Relaxed structures: InGaAlSb3

In InGaAlSb3, one Sb atom in 12 (next to 1 Al and 3 Ga) was replaced by Si, S or As. All runs used one cell of 24 atoms, in which the atoms and the lattice relaxed.

InGaAlSb3 (P3m1), relaxed in PBE+D4 (CP2K):
{"group": "P3m1", "cell": {"a": 4.447, "c": 10.883}, "sites": [["Al", "1a", 0, 0, 0.9946], ["Ga", "1c", "2/3", "1/3", 0.6741], ["In", "1b", "1/3", "2/3", 0.3311], ["Sb", "1a", 0, 0, 0.7499], ["Sb", "1b", "1/3", "2/3", 0.0707], ["Sb", "1c", "2/3", "1/3", 0.4297]]}

Si substituting for Sb (next to 1 Al and 3 Ga) in InGaAlSb3 (P3m1), 1 in 12, relaxed in PBEsol (VASP):
{"group": "P3m1", "cell": {"a": 8.761, "c": 10.843}, "sites": [["Al", "1a", 0, 0, 0.9775], ["Al", "3d", 0.0011, 0.5005, 0.9925], ["Ga", "1b", "1/3", "2/3", 0.6759], ["Ga", "3d", 0.3076, 0.1538, 0.6804], ["In", "1c", "2/3", "1/3", 0.333], ["In", "3d", 0.1655, 0.331, 0.3276], ["Sb", "1b", "1/3", "2/3", 0.4308], ["Sb", "1c", "2/3", "1/3", 0.0739], ["Sb", "3d", 0.1648, 0.3295, 0.0697], ["Sb", "3d", 0.3317, 0.1659, 0.4358], ["Sb", "3d", 0.5022, 0.0044, 0.7466], ["Si", "1a", 0, 0, 0.751]]}

Si substituting for Sb (next to 1 Al and 3 Ga) in InGaAlSb3 (P3m1), 1 in 12, relaxed in PBE+D4 (CP2K):
{"group": "P3m1", "cell": {"a": 8.774, "c": 10.885}, "sites": [["Al", "1a", 0, 0, 0.9763], ["Al", "3d", 0.0014, 0.5007, 0.9926], ["Ga", "1b", "1/3", "2/3", 0.676], ["Ga", "3d", 0.3085, 0.1543, 0.6814], ["In", "1c", "2/3", "1/3", 0.3317], ["In", "3d", 0.1652, 0.3305, 0.3266], ["Sb", "1b", "1/3", "2/3", 0.431], ["Sb", "1c", "2/3", "1/3", 0.0723], ["Sb", "3d", 0.1646, 0.3292, 0.0682], ["Sb", "3d", 0.332, 0.166, 0.4368], ["Sb", "3d", 0.5021, 0.0042, 0.7481], ["Si", "1a", 0, 0, 0.7514]]}

S substituting for Sb (next to 1 Al and 3 Ga) in InGaAlSb3 (P3m1), 1 in 12, relaxed in PBEsol (VASP):
{"group": "P3m1", "cell": {"a": 8.864, "c": 10.697}, "sites": [["Al", "1a", 0, 0, 0.9732], ["Al", "3d", 0.5005, 0.001, 0.9961], ["Ga", "1b", "1/3", "2/3", 0.6685], ["Ga", "3d", 0.3233, 0.1616, 0.6814], ["In", "1c", "2/3", "1/3", 0.3459], ["In", "3d", 0.1647, 0.3294, 0.3283], ["S", "1a", 0, 0, 0.7544], ["Sb", "1b", "1/3", "2/3", 0.4202], ["Sb", "1c", "2/3", "1/3", 0.0782], ["Sb", "3d", 0.0003, 0.5002, 0.7479], ["Sb", "3d", 0.164, 0.3281, 0.0652], ["Sb", "3d", 0.3273, 0.1637, 0.4344]]}

S substituting for Sb (next to 1 Al and 3 Ga) in InGaAlSb3 (P3m1), 1 in 12, relaxed in PBE+D4 (CP2K):
{"group": "P3m1", "cell": {"a": 8.88, "c": 10.742}, "sites": [["Al", "1a", 0, 0, 0.9751], ["Al", "3d", 0.5007, 0.0014, 0.9953], ["Ga", "1b", "1/3", "2/3", 0.6698], ["Ga", "3d", 0.3205, 0.1603, 0.6818], ["In", "1c", "2/3", "1/3", 0.346], ["In", "3d", 0.165, 0.3299, 0.3269], ["S", "1a", 0, 0, 0.7572], ["Sb", "1b", "1/3", "2/3", 0.4215], ["Sb", "1c", "2/3", "1/3", 0.0773], ["Sb", "3d", 0.1644, 0.3288, 0.0637], ["Sb", "3d", 0.3265, 0.1632, 0.4348], ["Sb", "3d", 0.5, 0.0001, 0.7485]]}

As substituting for Sb (next to 1 Al and 3 Ga) in InGaAlSb3 (P3m1), 1 in 12, relaxed in PBEsol (VASP):
{"group": "P3m1", "cell": {"a": 8.825, "c": 10.783}, "sites": [["Al", "1a", 0, 0, 0.98], ["Al", "3d", 0.5002, 0.0005, 0.9954], ["As", "1a", 0, 0, 0.749], ["Ga", "1b", "1/3", "2/3", 0.6726], ["Ga", "3d", 0.3193, 0.1597, 0.6776], ["In", "1c", "2/3", "1/3", 0.3398], ["In", "3d", 0.1658, 0.3317, 0.3289], ["Sb", "1b", "1/3", "2/3", 0.4265], ["Sb", "1c", "2/3", "1/3", 0.0774], ["Sb", "3d", 0.165, 0.3299, 0.0686], ["Sb", "3d", 0.3292, 0.1646, 0.4325], ["Sb", "3d", 0.5002, 0.0004, 0.7485]]}

As substituting for Sb (next to 1 Al and 3 Ga) in InGaAlSb3 (P3m1), 1 in 12, relaxed in PBE+D4 (CP2K):
{"group": "P3m1", "cell": {"a": 8.843, "c": 10.821}, "sites": [["Al", "1a", 0, 0, 0.9806], ["Al", "3d", 0.5004, 0.0008, 0.995], ["As", "1a", 0, 0, 0.7505], ["Ga", "1b", "1/3", "2/3", 0.6742], ["Ga", "3d", 0.3191, 0.1595, 0.6782], ["In", "1c", "2/3", "1/3", 0.3397], ["In", "3d", 0.1661, 0.3322, 0.3278], ["Sb", "1b", "1/3", "2/3", 0.4276], ["Sb", "1c", "2/3", "1/3", 0.0764], ["Sb", "3d", 0.1651, 0.3303, 0.0668], ["Sb", "3d", 0.3288, 0.1644, 0.4329], ["Sb", "3d", 0.5004, 0.0009, 0.7496]]}
